EuZnSiSe4 (Ama2)

The starting structure is that of EuGa2S4 (Cccm), with S replaced by Se and Ga replaced by equal parts of Zn and Si in one ordered arrangement.

Method
We optimised the atoms and lattice with plane-wave LDA in VASP, keeping the symmetry. For comparison we relaxed it with the machine-learned potential PET-OMat-S.

Computing times, on virtual CPUs of a shared server
Method | k-points | One run
LDA (VASP) | 3×5×5 | 10 min on 16 CPUs
PET-OMat-S | n/a | under 1 s on 1 CPU
One run is the wall time to compute the 14-atom cell from scratch, at fixed geometry with those k-points, plus any analysis of its bands, orbitals and charges, which differs between methods.

LDA: Without U the 4f levels lie too near the Fermi level. The spins were started parallel, and another order may lie lower.

Properties
Property | LDA | PET-OMat-S
Formation energy (eV/atom) | −0.952 | −0.962
Spin moment per atom (μB) | 1.00 | n/a
Volume per atom (Å³) | 23.59 | 26.55
Bulk modulus (GPa) | n/a | 31

It has no band gap in LDA.

Stability
At 0 K, PET-OMat-S finds no imaginary vibration in a supercell of 56 atoms.

Structure
data_EuZnSiSe4
_symmetry_space_group_name_H-M 'Ama2'
_symmetry_Int_Tables_number 40
_cell_length_a 10.426
_cell_length_b 6.104
_cell_length_c 10.378
_cell_angle_alpha 90
_cell_angle_beta 90
_cell_angle_gamma 90
loop_
_atom_site_label
_atom_site_fract_x
_atom_site_fract_y
_atom_site_fract_z
Si1 0.75 0.0149 0.2396
Zn1 0.25 0.4879 0.258
Se1 0.25 0.2318 0.0734
Se2 0.25 0.2061 0.4206
Se3 0.576 0.2462 0.2503
Eu1 0 0 0.5078

Eu has 8 Se at 3.03 to 3.17 Å; Zn has 4 Se at 2.41 to 2.47 Å; Si has 4 Se at 2.29 to 2.31 Å.